Relaxed structures from a DFT study of Sc on Hf's site in HfO2 (P42/nmc)

They can include metastable forms and reference structures, such as a clean host or a free molecule. Learned potentials proposed many of the starting structures, and made any amorphous part.

A periodic cell (Hf19O40Sc, charge -1), relaxed in r2SCAN:
60
Lattice="3.5764 7.1528 -5.2019 3.5764 7.1528 5.2019 7.1528 -3.5764 -5.2019" pbc="T T T"
O 9.832 2.656 -8.104
O 8.07 4.477 -7.507
Hf 6.287 4.476 -6.494
Hf 9.877 4.476 -6.505
O 6.281 2.682 -5.513
O 9.815 2.679 -5.513
O 6.273 6.268 -5.488
O 9.821 6.274 -5.519
O 13.414 9.813 -5.503
O 8.055 0.886 -4.896
O 4.496 4.469 -4.899
O 8.036 4.476 -4.894
O 11.603 8.044 -4.904
O 8.045 8.058 -4.927
Hf 8.056 -0.912 -3.902
Hf 4.456 2.674 -3.91
Hf 8.05 2.681 -3.899
Hf 11.628 6.248 -3.916
Hf 4.475 6.262 -3.889
Hf 8.042 6.274 -3.898
Hf 8.045 9.83 -3.888
Hf 11.624 9.831 -3.907
O 6.266 -0.865 -2.91
O 2.672 2.68 -2.878
O 6.251 2.677 -2.91
O 9.848 2.697 -2.913
O 6.261 6.17 -2.897
O 9.835 6.225 -2.91
O 6.261 9.917 -2.896
O 9.84 9.861 -2.901
O 4.466 8.043 -2.356
O 8.054 8.044 -2.356
O 4.464 0.907 -2.318
O 8.05 0.926 -2.293
O 8.049 4.444 -2.293
O 4.452 4.453 -2.29
O 11.603 8.043 -2.305
O 8.068 11.641 -2.289
Hf 2.686 0.893 -1.303
Hf 6.257 0.915 -1.313
Hf 9.844 4.444 -1.316
Hf 2.657 4.464 -1.294
Hf 6.251 4.507 -1.304
Sc 6.258 8.043 -1.301
Hf 9.796 8.037 -1.301
Hf 6.273 11.58 -1.301
O 2.671 2.671 -0.287
O 6.264 2.697 -0.297
O 9.853 6.239 -0.315
O 6.263 6.25 -0.248
O 6.265 9.837 -0.248
O 0.895 0.881 0.272
O 4.45 4.469 0.304
O 8.075 4.466 0.297
O 4.394 8.044 0.291
O 8.132 8.044 0.294
Hf 4.492 6.261 1.293
Hf 8.048 6.259 1.285
O 6.274 6.261 2.324
O 4.486 8.037 2.882

A periodic cell (Hf19O40Sc, charge +1), relaxed in r2SCAN:
60
Lattice="3.5764 7.1528 -5.2019 3.5764 7.1528 5.2019 7.1528 -3.5764 -5.2019" pbc="T T T"
O 9.915 2.91 -8.081
O 7.912 4.469 -7.618
Hf 6.154 4.461 -6.541
Hf 9.56 4.514 -6.478
O 6.298 2.679 -5.557
O 9.794 2.703 -5.465
O 6.209 6.235 -5.502
O 9.755 6.317 -5.485
O 13.482 9.776 -5.512
O 8.05 0.949 -4.997
O 4.515 4.391 -4.994
O 8.03 4.508 -4.978
O 7.973 8.08 -4.992
O 11.626 8.085 -4.982
Hf 8.029 -0.815 -4.006
Hf 4.489 6.155 -3.996
Hf 4.467 2.624 -3.948
Hf 8.028 2.715 -3.949
Hf 8.062 6.324 -3.895
Hf 11.7 6.383 -3.871
Hf 7.991 9.793 -3.895
Hf 11.665 9.891 -3.922
O 9.833 9.844 -2.962
O 6.324 -1.148 -2.905
O 6.245 2.69 -2.928
O 9.784 2.715 -2.889
O 9.89 6.278 -2.922
O 6.206 6.374 -2.871
O 6.182 9.733 -2.858
O 2.733 2.63 -2.846
O 4.503 0.786 -2.377
O 8 0.86 -2.394
O 4.461 4.521 -2.384
O 8.029 4.555 -2.372
O 8.173 8.044 -2.443
O 11.724 8.09 -2.411
O 7.96 11.602 -2.389
Hf 9.916 8.044 -1.365
Hf 2.693 0.883 -1.308
Hf 6.253 0.944 -1.306
Hf 9.818 4.445 -1.32
Hf 2.735 4.501 -1.273
Hf 6.246 4.529 -1.343
Sc 6.543 8.007 -1.26
Hf 6.174 11.536 -1.31
O 4.473 8.045 -1.11
O 2.626 2.705 -0.293
O 6.271 2.727 -0.335
O 9.955 6.262 -0.346
O 6.318 6.198 -0.193
O 6.267 9.836 -0.196
O 4.412 4.446 0.237
O 8.173 4.463 0.219
O 8.147 8.007 0.225
O 0.938 0.878 0.443
O 4.427 8.052 0.378
Hf 4.433 6.148 1.339
Hf 8.016 6.219 1.291
O 6.214 6.245 2.331
O 4.472 8.035 2.893

A periodic cell (Hf19O40Sc, atomic moments summing to 0.9 μB), relaxed in r2SCAN:
60
Lattice="3.5764 7.1528 -5.2019 3.5764 7.1528 5.2019 7.1528 -3.5764 -5.2019" pbc="T T T"
O 9.823 2.661 -8.087
O 8.05 4.5 -7.554
Hf 6.254 4.483 -6.535
Hf 9.786 4.519 -6.458
O 6.308 2.688 -5.556
O 9.765 2.695 -5.513
O 6.198 6.264 -5.478
O 9.793 6.337 -5.501
O 13.511 9.819 -5.497
O 8.029 0.939 -4.955
O 4.499 4.388 -4.952
O 8.068 4.529 -4.953
O 7.976 8.09 -4.967
O 11.637 8.073 -4.956
O 4.53 8.032 -4.434
Hf 8.066 -0.766 -3.859
Hf 4.438 2.605 -3.933
Hf 8.041 2.739 -3.949
Hf 4.475 6.1 -3.871
Hf 8.043 6.325 -3.905
Hf 11.631 6.286 -3.929
Hf 11.64 9.84 -3.915
Hf 8.051 9.859 -3.912
O 6.254 -0.873 -2.896
O 2.669 2.628 -2.881
O 6.242 2.624 -2.948
O 9.815 2.731 -2.917
O 6.268 6.199 -2.865
O 9.836 6.165 -2.913
O 6.305 9.909 -2.873
O 9.847 9.905 -2.939
O 4.477 0.897 -2.362
O 7.99 4.427 -2.355
O 8.128 8.024 -2.402
O 11.608 8.03 -2.365
O 8.067 0.891 -2.344
O 4.443 4.456 -2.339
O 8.052 11.672 -2.331
O 4.479 8.074 -2.183
Hf 6.273 0.942 -1.352
Hf 9.755 4.428 -1.358
Hf 2.752 0.903 -1.298
Hf 2.641 4.492 -1.299
Hf 6.225 4.531 -1.304
Sc 6.383 8.022 -1.31
Hf 9.854 8.01 -1.295
Hf 6.284 11.561 -1.297
O 2.586 2.692 -0.291
O 6.239 2.707 -0.329
O 9.961 6.203 -0.313
O 6.265 6.237 -0.226
O 6.258 9.815 -0.238
O 8.104 4.453 0.236
O 8.135 7.997 0.233
O 4.413 4.488 0.265
O 4.344 8.055 0.345
Hf 8.044 6.219 1.29
Hf 4.48 6.268 1.32
O 6.281 6.271 2.322
O 4.481 7.977 3.07

A periodic cell (Hf19O40Sc, charge +1), relaxed in r2SCAN:
60
Lattice="3.5764 7.1528 -5.2019 3.5764 7.1528 5.2019 7.1528 -3.5764 -5.2019" pbc="T T T"
O 9.688 2.639 -7.983
O 8.025 4.446 -7.494
Hf 6.254 4.333 -6.499
Hf 9.879 4.415 -6.498
O 6.235 6.26 -5.553
O 9.814 6.215 -5.452
O 6.269 2.596 -5.44
O 9.877 2.661 -5.418
O 13.392 9.788 -5.425
O 8.071 8.012 -4.997
O 8.11 0.846 -4.857
O 4.502 4.437 -4.913
O 8.036 4.419 -4.918
O 11.574 8.003 -4.852
O 6.254 6.305 -4.066
Hf 8.066 -0.959 -3.881
Hf 4.583 2.635 -3.932
Hf 8.071 2.631 -3.894
Hf 4.18 6.247 -3.916
Hf 8.333 6.209 -3.924
Hf 7.958 9.741 -3.889
Hf 11.779 6.231 -3.828
Hf 11.507 9.784 -3.843
O 6.31 -0.972 -2.831
O 2.836 2.739 -2.773
O 6.301 2.758 -2.813
O 9.817 2.87 -2.846
O 9.983 6.211 -2.803
O 6.243 9.841 -2.793
O 9.735 9.815 -2.796
O 4.564 0.889 -2.373
O 4.51 7.822 -2.356
O 7.999 7.844 -2.401
O 8.079 0.947 -2.27
O 4.567 4.754 -2.271
O 7.963 4.776 -2.27
O 8.025 11.701 -2.288
O 11.619 8.015 -2.24
Hf 2.802 0.975 -1.361
Hf 6.31 0.855 -1.263
Hf 9.878 4.47 -1.299
Hf 9.755 7.949 -1.307
Hf 6.276 4.401 -1.173
Hf 2.714 4.488 -1.245
Sc 6.243 8.081 -1.168
Hf 6.278 11.563 -1.244
O 6.238 6.214 -0.255
O 2.696 2.645 -0.21
O 6.264 2.621 -0.198
O 9.775 6.242 -0.229
O 6.265 9.862 -0.144
O 0.763 0.887 0.259
O 4.461 4.405 0.337
O 8.025 4.405 0.324
O 8.065 8.027 0.272
O 4.454 8.056 0.318
Hf 8.072 6.214 1.308
Hf 4.504 6.251 1.32
O 6.295 6.282 2.379
O 4.572 8.093 2.907

A periodic cell (Hf47O96Sc, charge -1), relaxed in r2SCAN:
144
Lattice="0 -7.1528 10.4038 7.1528 -10.7293 0 7.1528 10.7293 0" pbc="T T T"
O 4.469 -6.254 0.293
O 8.043 -6.266 0.296
O 4.472 -2.674 0.294
O 8.049 -2.685 0.295
O 11.621 -2.685 0.295
O 0.896 0.892 0.268
O 4.47 0.897 0.269
O 8.051 0.894 0.295
O 11.619 0.894 0.294
O 4.475 4.465 0.296
O 8.05 4.474 0.293
O 8.046 8.054 0.294
Hf 8.054 -8.065 1.309
Hf 4.469 -4.461 1.302
Hf 8.051 -4.479 1.306
Hf 11.621 -4.478 1.306
Hf 0.899 -0.88 1.311
Hf 4.464 -0.876 1.309
Hf 8.048 -0.894 1.305
Hf 11.621 -0.894 1.305
Hf 4.465 2.668 1.313
Hf 8.047 2.684 1.302
Hf 11.624 2.684 1.302
Hf 8.05 6.267 1.302
O 6.258 -8.028 2.302
O 9.835 -7.969 2.304
O 2.682 -4.474 2.3
O 6.259 -4.47 2.304
O 9.836 -4.466 2.308
O 2.683 -0.971 2.302
O 6.259 -0.912 2.303
O 9.835 -0.89 2.311
O 13.41 -0.912 2.304
O 6.26 2.7 2.305
O 9.835 2.679 2.304
O 6.26 6.259 2.306
O 8.034 -9.836 2.841
O 4.482 0.894 2.841
O 4.466 -6.253 2.892
O 8.044 -6.243 2.903
O 0.887 -2.697 2.902
O 4.475 -2.698 2.902
O 8.052 -2.688 2.896
O 11.619 -2.688 2.896
O 8.038 0.893 2.897
O 11.632 0.894 2.896
O 4.478 4.486 2.904
O 8.052 4.476 2.892
Hf 6.292 -9.834 3.896
Hf 6.256 -6.256 3.897
Hf 9.838 -6.303 3.906
Hf 2.683 -6.241 3.904
Hf 6.261 -2.685 3.899
Hf 9.835 -2.701 3.91
Hf 13.408 -2.683 3.901
Hf 2.68 -2.637 3.903
Sc 2.681 0.894 3.899
Hf 6.224 0.892 3.897
Hf 9.835 0.893 3.9
Hf 6.265 4.472 3.9
O 6.232 -11.627 4.899
O 6.232 -8.04 4.898
O 6.26 -4.471 4.91
O 9.837 -4.493 4.912
O 13.412 -4.47 4.911
O 2.682 -4.448 4.907
O 6.286 -0.901 4.899
O 9.836 -0.902 4.904
O 6.286 2.687 4.899
O 9.835 2.69 4.9
O 9.838 -8.042 4.963
O 2.683 -0.899 4.961
O 4.453 -9.835 5.501
O 7.964 -9.835 5.497
O 8.029 -6.266 5.497
O 11.644 -6.265 5.499
O 4.459 -6.249 5.49
O 0.875 -2.675 5.498
O 4.49 -2.676 5.496
O 8.059 -2.692 5.497
O 11.614 -2.691 5.498
O 4.556 0.894 5.497
O 8.065 0.894 5.501
O 8.058 4.48 5.491
Hf 8.063 -11.613 6.494
Hf 8.059 -8.057 6.492
Hf 11.607 -8.057 6.493
Hf 4.474 -8.045 6.493
Hf 0.895 -4.463 6.498
Hf 4.471 -4.463 6.497
Hf 8.049 -4.479 6.501
Hf 11.622 -4.478 6.501
Hf 4.46 -0.884 6.492
Hf 8.045 -0.895 6.496
Hf 11.627 -0.894 6.497
Hf 8.043 2.684 6.492
O 6.263 -11.626 7.505
O 9.838 -11.618 7.532
O 9.833 -8.052 7.533
O 2.682 -8.046 7.505
O 6.262 -8.045 7.505
O 2.683 -4.47 7.508
O 6.259 -4.469 7.508
O 9.835 -4.469 7.511
O 13.412 -4.47 7.508
O 6.257 -0.897 7.506
O 9.836 -0.895 7.507
O 6.255 2.684 7.504
O 8.051 -13.417 8.099
O 4.471 -9.834 8.097
O 8.05 -9.835 8.098
O 0.893 -6.258 8.084
O 4.473 -6.258 8.084
O 8.05 -6.253 8.097
O 11.62 -6.254 8.097
O 4.468 -2.688 8.099
O 8.046 -2.683 8.097
O 11.625 -2.683 8.098
O 4.467 0.894 8.098
O 8.046 0.896 8.097
Hf 6.262 -13.411 9.104
Hf 2.682 -9.829 9.103
Hf 6.259 -9.833 9.101
Hf 9.836 -9.838 9.112
Hf 2.683 -6.259 9.093
Hf 6.258 -6.259 9.097
Hf 9.835 -6.261 9.109
Hf 13.412 -6.261 9.096
Hf 2.683 -2.685 9.111
Hf 6.257 -2.682 9.104
Hf 9.836 -2.678 9.103
Hf 6.259 0.896 9.101
O 6.251 -15.203 10.106
O 6.26 -11.621 10.107
O 9.835 -11.629 10.122
O 2.683 -8.041 10.108
O 6.269 -8.044 10.107
O 9.836 -8.048 10.121
O 13.403 -8.045 10.107
O 2.683 -4.477 10.111
O 6.268 -4.473 10.107
O 9.836 -4.468 10.11
O 6.258 -0.892 10.108
O 9.836 -0.888 10.107

A periodic cell (Hf47O96Sc, charge +1), relaxed in r2SCAN:
144
Lattice="0 -7.1528 10.4038 7.1528 -10.7293 0 7.1528 10.7293 0" pbc="T T T"
O 8.047 -6.149 0.245
O 8.059 -2.653 0.229
O 8.039 7.931 0.245
O 4.553 -6.273 0.282
O 11.676 -2.654 0.279
O 4.426 -2.642 0.275
O 4.376 0.895 0.26
O 8.067 0.908 0.256
O 11.706 0.899 0.275
O 4.406 4.441 0.288
O 8.048 4.458 0.258
O 0.913 0.891 0.522
Hf 8.047 -7.93 1.222
Hf 4.471 -4.45 1.231
Hf 11.617 -4.468 1.24
Hf 0.894 -1.014 1.221
Hf 8.051 -4.385 1.323
Hf 4.436 -0.875 1.329
Hf 8.046 -0.883 1.275
Hf 11.639 -0.887 1.327
Hf 4.431 2.662 1.335
Hf 8.04 2.683 1.284
Hf 11.642 2.688 1.325
Hf 8.045 6.188 1.342
O 6.336 -8.265 2.341
O 2.714 -4.53 2.288
O 6.226 -4.423 2.293
O 9.865 -4.399 2.297
O 6.268 -0.985 2.278
O 9.812 -0.957 2.292
O 13.489 -0.663 2.339
O 6.268 2.784 2.288
O 9.81 2.757 2.284
O 6.222 6.215 2.304
O 9.76 -8.169 2.359
O 2.609 -0.775 2.352
O 8.034 -6.257 2.843
O 0.876 -2.684 2.848
O 4.617 0.902 2.799
O 8.027 0.899 2.834
O 11.47 0.901 2.828
O 4.532 -6.36 2.879
O 8.046 -2.731 2.872
O 4.406 -2.609 2.88
O 11.687 -2.58 2.877
O 4.403 4.396 2.889
O 8.046 4.532 2.918
Hf 6.275 -6.252 3.928
Hf 9.803 -6.327 3.926
Hf 2.715 -6.236 3.883
Hf 6.231 -2.671 3.853
Hf 9.853 -2.701 3.87
Hf 13.419 -2.694 3.936
Hf 2.652 -2.618 3.92
Hf 6.295 0.898 3.924
Hf 9.746 0.898 3.926
Hf 6.223 4.462 3.872
Hf 5.974 -9.833 3.957
Sc 2.957 0.894 3.954
O 8.039 -9.831 4.085
O 6.169 -11.651 4.947
O 6.164 -8.019 4.946
O 6.279 -4.462 4.891
O 9.825 -4.517 4.886
O 13.407 -4.477 4.908
O 2.693 -4.422 4.893
O 6.324 -0.891 4.888
O 9.848 -0.895 4.889
O 6.307 2.685 4.902
O 9.857 2.692 4.896
O 9.855 -8.029 5.033
O 2.698 -0.919 5.032
O 4.456 -9.834 5.469
O 11.677 -6.269 5.484
O 4.432 -6.215 5.48
O 8.011 -6.25 5.465
O 0.864 -2.705 5.469
O 4.538 -2.669 5.478
O 8.091 -2.676 5.461
O 11.581 -2.722 5.478
O 4.553 0.891 5.463
O 8.085 0.905 5.467
O 8.084 4.472 5.532
O 7.975 -9.835 5.561
Hf 4.468 -8.003 6.491
Hf 11.633 -8.043 6.504
Hf 0.902 -4.5 6.521
Hf 11.64 -4.496 6.499
Hf 4.462 -4.442 6.494
Hf 8.055 -4.428 6.466
Hf 4.467 -0.9 6.507
Hf 8.052 -0.896 6.479
Hf 11.635 -0.934 6.492
Hf 8.05 2.683 6.521
Hf 8.088 -11.741 6.568
Hf 8.089 -7.938 6.573
O 6.268 -11.634 7.52
O 2.681 -8.039 7.514
O 6.26 -8.023 7.518
O 2.687 -4.452 7.518
O 6.269 -4.497 7.495
O 9.836 -4.486 7.499
O 13.42 -4.44 7.518
O 6.274 -0.892 7.497
O 9.83 -0.89 7.495
O 6.267 2.689 7.519
O 9.858 -11.634 7.572
O 9.869 -8.023 7.573
O 8.065 -9.811 8.021
O 8.062 -13.366 8.072
O 4.478 -9.831 8.064
O 4.458 -6.269 8.08
O 8.065 -6.301 8.074
O 11.648 -6.243 8.088
O 4.483 -2.687 8.079
O 8.048 -2.708 8.061
O 11.623 -2.661 8.073
O 4.475 0.892 8.069
O 8.051 0.895 8.063
O 0.893 -6.233 8.179
Hf 6.251 -13.369 9.102
Hf 2.692 -9.864 9.075
Hf 6.262 -9.795 9.064
Hf 9.849 -9.805 9.097
Hf 2.699 -6.264 9.142
Hf 6.252 -6.257 9.073
Hf 9.862 -6.253 9.107
Hf 2.705 -2.65 9.119
Hf 6.263 -2.713 9.086
Hf 9.84 -2.699 9.073
Hf 6.268 0.86 9.086
Hf 13.399 -6.258 9.15
O 6.346 -15.171 10.119
O 6.219 -11.565 10.094
O 9.885 -11.581 10.121
O 2.595 -8.078 10.114
O 13.495 -8.076 10.118
O 6.241 -8.021 10.106
O 9.883 -8.026 10.134
O 6.225 -4.489 10.108
O 9.893 -4.467 10.108
O 2.599 -4.448 10.121
O 6.196 -0.938 10.093
O 9.9 -0.928 10.087

A periodic cell (Hf47O96Sc, atomic moments summing to 0.9 μB), relaxed in r2SCAN:
144
Lattice="0 -7.1528 10.4038 7.1528 -10.7293 0 7.1528 10.7293 0" pbc="T T T"
O 4.522 -6.291 0.3
O 8.04 -6.187 0.281
O 4.436 -2.67 0.296
O 8.05 -2.67 0.277
O 11.66 -2.676 0.298
O 4.416 0.883 0.26
O 8.053 0.885 0.284
O 11.674 0.881 0.289
O 4.432 4.434 0.301
O 8.051 4.439 0.301
O 8.052 7.949 0.282
O 8.051 -9.851 0.703
Hf 4.469 -4.477 1.294
Hf 11.624 -4.488 1.302
Hf 8.056 -4.422 1.319
Hf 4.466 -0.89 1.322
Hf 8.053 -0.896 1.31
Hf 11.625 -0.905 1.325
Hf 4.472 2.655 1.327
Hf 8.05 2.66 1.317
Hf 11.623 2.67 1.325
Hf 8.05 6.192 1.331
Hf 8.054 -7.919 1.352
Hf 0.902 -1.051 1.35
O 6.244 -8.031 2.339
O 9.857 -7.972 2.337
O 2.681 -4.493 2.311
O 6.265 -4.488 2.308
O 9.835 -4.473 2.313
O 2.7 -0.984 2.342
O 6.264 -0.948 2.306
O 9.834 -0.906 2.315
O 13.402 -0.926 2.341
O 6.266 2.705 2.316
O 9.832 2.668 2.317
O 6.265 6.254 2.315
O 4.514 0.877 2.835
O 4.456 -6.256 2.898
O 8.043 -6.281 2.897
O 0.89 -2.682 2.903
O 4.483 -2.729 2.905
O 8.058 -2.705 2.887
O 11.615 -2.708 2.895
O 8.037 0.879 2.888
O 11.604 0.881 2.89
O 4.489 4.492 2.908
O 8.053 4.471 2.937
O 8.037 -9.834 2.973
Hf 6.211 -9.85 3.936
Hf 6.245 -6.271 3.901
Hf 9.85 -6.324 3.914
Hf 2.695 -6.241 3.938
Hf 6.266 -2.699 3.9
Hf 9.84 -2.719 3.921
Hf 13.396 -2.696 3.912
Hf 2.7 -2.644 3.917
Sc 2.762 0.876 3.921
Hf 6.244 0.885 3.915
Hf 9.818 0.886 3.92
Hf 6.256 4.464 3.93
O 6.187 -11.649 4.92
O 6.194 -8.045 4.919
O 6.261 -4.484 4.914
O 9.833 -4.513 4.918
O 13.407 -4.478 4.929
O 2.664 -4.446 4.928
O 6.301 -0.913 4.904
O 9.837 -0.912 4.908
O 6.294 2.673 4.918
O 9.832 2.679 4.917
O 9.84 -8.06 4.981
O 2.68 -0.91 4.986
O 7.933 -9.85 5.485
O 4.461 -9.846 5.494
O 8.021 -6.284 5.489
O 11.643 -6.281 5.494
O 4.438 -6.247 5.49
O 0.85 -2.678 5.497
O 4.494 -2.681 5.497
O 8.069 -2.706 5.495
O 11.595 -2.712 5.499
O 4.541 0.879 5.489
O 8.071 0.884 5.504
O 8.054 4.472 5.602
Hf 8.061 -11.622 6.505
Hf 8.061 -8.072 6.487
Hf 11.604 -8.07 6.502
Hf 4.475 -8.048 6.494
Hf 4.466 -4.465 6.505
Hf 8.047 -4.492 6.491
Hf 11.62 -4.494 6.506
Hf 0.888 -4.438 6.534
Hf 4.451 -0.896 6.51
Hf 8.046 -0.915 6.501
Hf 11.63 -0.915 6.502
Hf 8.043 2.654 6.542
O 6.26 -11.643 7.515
O 6.266 -8.065 7.509
O 9.825 -8.076 7.543
O 2.693 -8.034 7.526
O 2.686 -4.511 7.529
O 6.262 -4.474 7.51
O 9.828 -4.472 7.515
O 13.401 -4.518 7.53
O 6.256 -0.906 7.511
O 9.834 -0.911 7.515
O 6.241 2.699 7.527
O 9.83 -11.633 7.55
O 8.048 -13.442 8.095
O 8.049 -9.857 8.088
O 4.464 -9.842 8.094
O 4.501 -6.274 8.07
O 8.051 -6.269 8.083
O 11.585 -6.267 8.087
O 4.456 -2.705 8.1
O 8.044 -2.691 8.104
O 11.633 -2.705 8.099
O 4.469 0.889 8.096
O 8.045 0.898 8.097
O 0.889 -6.286 8.314
Hf 6.259 -13.412 9.126
Hf 2.681 -9.854 9.117
Hf 6.25 -9.83 9.09
Hf 9.835 -9.834 9.107
Hf 2.754 -6.272 9.11
Hf 6.276 -6.271 9.093
Hf 9.813 -6.269 9.114
Hf 13.335 -6.27 9.117
Hf 2.676 -2.687 9.131
Hf 6.249 -2.708 9.097
Hf 9.841 -2.705 9.092
Hf 6.257 0.873 9.116
O 6.342 -15.216 10.132
O 6.223 -11.603 10.107
O 9.865 -11.612 10.128
O 2.597 -8.055 10.133
O 13.495 -8.059 10.133
O 6.246 -8.044 10.112
O 9.853 -8.047 10.131
O 2.585 -4.49 10.133
O 6.246 -4.495 10.116
O 9.86 -4.488 10.12
O 6.221 -0.931 10.11
O 9.883 -0.931 10.111

A periodic cell (Hf19O40Sc, charge +1), relaxed in r2SCAN:
60
Lattice="3.5764 7.1528 -5.2019 3.5764 7.1528 5.2019 7.1528 -3.5764 -5.2019" pbc="T T T"
O 9.665 2.593 -7.989
O 8.005 4.407 -7.505
Hf 6.217 4.296 -6.53
Hf 9.848 4.383 -6.498
O 6.253 6.21 -5.566
O 9.8 6.195 -5.461
O 6.257 2.574 -5.449
O 9.892 2.622 -5.426
O 13.378 9.765 -5.428
O 8.049 7.992 -4.988
O 8.109 0.825 -4.856
O 4.482 4.412 -4.933
O 8.073 4.379 -4.93
O 11.584 7.968 -4.859
O 6.243 6.231 -4.075
Hf 8.041 -0.991 -3.897
Hf 4.557 2.607 -3.945
Hf 8.055 2.607 -3.887
Hf 4.164 6.214 -3.911
Hf 8.319 6.182 -3.937
Hf 7.935 9.725 -3.882
Hf 11.493 9.756 -3.86
Hf 11.771 6.203 -3.823
O 9.812 2.825 -2.851
O 6.29 -1.008 -2.84
O 2.824 2.709 -2.773
O 6.276 2.71 -2.821
O 9.964 6.172 -2.811
O 6.212 9.792 -2.795
O 9.725 9.764 -2.807
O 4.534 0.838 -2.372
O 4.486 7.776 -2.366
O 7.98 7.8 -2.396
O 8.059 0.915 -2.27
O 4.561 4.718 -2.286
O 7.952 4.716 -2.286
O 7.995 11.625 -2.312
O 11.6 7.961 -2.241
Hf 2.776 0.945 -1.351
Hf 6.282 0.829 -1.277
Hf 9.864 4.435 -1.314
Hf 2.697 4.456 -1.26
Hf 9.733 7.917 -1.307
Hf 6.263 4.368 -1.177
Sc 6.215 8.051 -1.188
Hf 6.255 11.528 -1.241
O 6.225 6.188 -0.272
O 2.681 2.623 -0.211
O 6.266 2.585 -0.21
O 9.79 6.202 -0.235
O 6.261 9.822 -0.148
O 0.788 0.843 0.241
O 4.462 4.368 0.321
O 8.014 4.38 0.316
O 4.436 8.034 0.309
O 8.07 7.99 0.269
Hf 4.486 6.224 1.296
Hf 8.046 6.185 1.306
O 6.268 6.224 2.369
O 4.557 8.061 2.896

A periodic cell (Hf19O40Sc, charge +1), relaxed in HSE06:
60
Lattice="3.5764 7.1528 -5.2019 3.5764 7.1528 5.2019 7.1528 -3.5764 -5.2019" pbc="T T T"
O 9.918 2.913 -8.07
O 7.916 4.467 -7.634
Hf 6.157 4.456 -6.541
Hf 9.566 4.514 -6.484
O 6.295 2.675 -5.531
O 6.217 6.232 -5.482
O 9.755 6.315 -5.471
O 13.473 9.778 -5.496
O 9.802 2.703 -5.45
O 8.054 0.949 -5.017
O 4.51 4.392 -5.01
O 8.024 4.502 -4.992
O 7.98 8.081 -5.01
O 11.626 8.076 -5
Hf 8.033 -0.81 -4.009
Hf 4.491 6.151 -3.997
Hf 4.469 2.621 -3.947
Hf 8.026 2.713 -3.946
Hf 8.056 6.319 -3.896
Hf 11.699 6.373 -3.866
Hf 7.99 9.796 -3.894
Hf 11.663 9.888 -3.926
O 6.329 -1.148 -2.896
O 6.246 2.69 -2.904
O 9.782 2.713 -2.87
O 9.886 6.28 -2.904
O 9.832 9.838 -2.937
O 2.733 2.634 -2.826
O 6.199 6.388 -2.85
O 6.18 9.72 -2.839
O 8.161 8.043 -2.452
O 4.504 0.787 -2.397
O 8.002 0.858 -2.412
O 4.463 4.521 -2.401
O 8.023 4.561 -2.389
O 11.726 8.094 -2.428
O 7.961 11.596 -2.403
Hf 9.912 8.043 -1.369
Hf 2.692 0.882 -1.309
Hf 6.253 0.944 -1.304
Hf 9.816 4.446 -1.326
Hf 2.738 4.501 -1.274
Hf 6.244 4.534 -1.335
Sc 6.546 8.011 -1.266
Hf 6.174 11.532 -1.31
O 4.487 8.049 -1.095
O 2.634 2.706 -0.273
O 6.274 2.725 -0.31
O 9.95 6.262 -0.33
O 6.313 6.216 -0.18
O 6.269 9.825 -0.181
O 4.423 4.453 0.221
O 8.158 4.466 0.199
O 8.145 8.009 0.201
O 4.426 8.055 0.339
O 0.94 0.878 0.414
Hf 4.433 6.159 1.342
Hf 8.016 6.225 1.291
O 6.215 6.244 2.351
O 4.472 8.035 2.866

A periodic cell (Hf19O40Sc, net moment 1 μB), relaxed in HSE06:
60
Lattice="3.5764 7.1528 -5.2019 3.5764 7.1528 5.2019 7.1528 -3.5764 -5.2019" pbc="T T T"
O 9.823 2.641 -8.065
O 8.067 4.491 -7.572
Hf 6.266 4.485 -6.529
Hf 9.813 4.521 -6.465
O 6.306 2.684 -5.54
O 9.773 2.701 -5.502
O 6.183 6.273 -5.46
O 9.813 6.331 -5.48
O 13.517 9.83 -5.476
O 8.043 0.945 -4.971
O 4.488 4.379 -4.976
O 8.042 4.534 -4.975
O 7.994 8.081 -4.985
O 11.653 8.073 -4.972
O 4.512 8.032 -4.414
Hf 8.075 -0.752 -3.853
Hf 4.442 2.597 -3.935
Hf 8.037 2.748 -3.949
Hf 4.471 6.084 -3.869
Hf 8.031 6.321 -3.902
Hf 11.625 6.289 -3.928
Hf 11.641 9.842 -3.913
Hf 8.055 9.853 -3.913
O 6.261 -0.854 -2.867
O 2.669 2.632 -2.873
O 6.244 2.629 -2.933
O 9.814 2.727 -2.903
O 6.263 6.188 -2.851
O 9.825 6.175 -2.89
O 6.309 9.927 -2.859
O 9.847 9.898 -2.918
O 4.479 0.898 -2.384
O 8.073 0.9 -2.35
O 4.443 4.444 -2.352
O 7.991 4.424 -2.37
O 8.102 8.032 -2.411
O 11.599 8.019 -2.381
O 8.065 11.687 -2.35
O 4.488 8.075 -2.244
Hf 6.278 0.937 -1.355
Hf 9.749 4.431 -1.362
Hf 2.755 0.901 -1.316
Hf 2.639 4.489 -1.298
Hf 6.222 4.528 -1.304
Sc 6.361 8.022 -1.319
Hf 9.842 8.005 -1.298
Hf 6.292 11.563 -1.295
O 2.579 2.676 -0.273
O 6.242 2.705 -0.307
O 9.958 6.201 -0.289
O 6.253 6.254 -0.222
O 6.252 9.795 -0.24
O 4.409 4.484 0.244
O 8.088 4.46 0.22
O 8.147 7.996 0.217
O 4.332 8.054 0.35
Hf 8.056 6.228 1.288
Hf 4.48 6.265 1.324
O 6.292 6.274 2.336
O 4.48 7.979 3.065
